Relaxed structures: NiCu2Zn

In NiCu2Zn, every Zn atom was replaced by Li or Hg. Each began in the structure of NiCu2Zn, and the atoms and the lattice relaxed within its symmetry.

NiCu2Zn (P4/mmm), relaxed in LDA:
{"group": "P4/mmm", "cell": {"a": 3.493, "c": 3.597}, "sites": [["Cu", "2e", 0, 0.5, 0.5], ["Ni", "1a", 0, 0, 0], ["Zn", "1c", 0.5, 0.5, 0]]}

NiCu2Li (P4/mmm), held on the lattice of NiCu2Zn, spin-polarized, relaxed in LDA:
{"group": "P4/mmm", "cell": {"a": 3.493, "c": 3.597}, "sites": [["Cu", "2e", 0, 0.5, 0.5], ["Li", "1c", 0.5, 0.5, 0], ["Ni", "1a", 0, 0, 0]]}
